Relaxed structures: NbWS2Se2

A uniaxial stress strained NbWS2Se2 along [0001]. Positive strain is tensile. Indices refer to the conventional cell of the ordered crystal (P-6m2). The atoms and the rest of the lattice relaxed, so that the only stress is the imposed one.

NbWS2Se2 (P-6m2), -1.5% uniaxial strain along [0001], relaxed in PBE+D3(BJ) (VASP):
{"group": "P-6m2", "cell": {"a": 3.277, "c": 12.219}, "sites": [["Nb", "1a", 0, 0, 0], ["S", "2g", 0, 0, 0.3749], ["Se", "2h", "1/3", "2/3", 0.1418], ["W", "1d", "1/3", "2/3", 0.5]]}

NbWS2Se2 (P-6m2), +1.5% uniaxial strain along [0001], relaxed in PBE+D3(BJ) (VASP):
{"group": "P-6m2", "cell": {"a": 3.272, "c": 12.591}, "sites": [["Nb", "1a", 0, 0, 0], ["S", "2g", 0, 0, 0.378], ["Se", "2h", "1/3", "2/3", 0.1384], ["W", "1d", "1/3", "2/3", 0.5]]}

NbWS2Se2 (P-6m2), +3% uniaxial strain along [0001], relaxed in PBE+D3(BJ) (VASP):
{"group": "P-6m2", "cell": {"a": 3.27, "c": 12.777}, "sites": [["Nb", "1a", 0, 0, 0], ["S", "2g", 0, 0, 0.3796], ["Se", "2h", "1/3", "2/3", 0.1367], ["W", "1d", "1/3", "2/3", 0.5]]}

NbWS2Se2 (P-6m2), +3% uniaxial strain along [0001], other dimensions held, relaxed in PBE+D3(BJ) (VASP):
{"group": "P-6m2", "cell": {"a": 3.274, "c": 12.777}, "sites": [["Nb", "1a", 0, 0, 0], ["S", "2g", 0, 0, 0.3797], ["Se", "2h", "1/3", "2/3", 0.1366], ["W", "1d", "1/3", "2/3", 0.5]]}
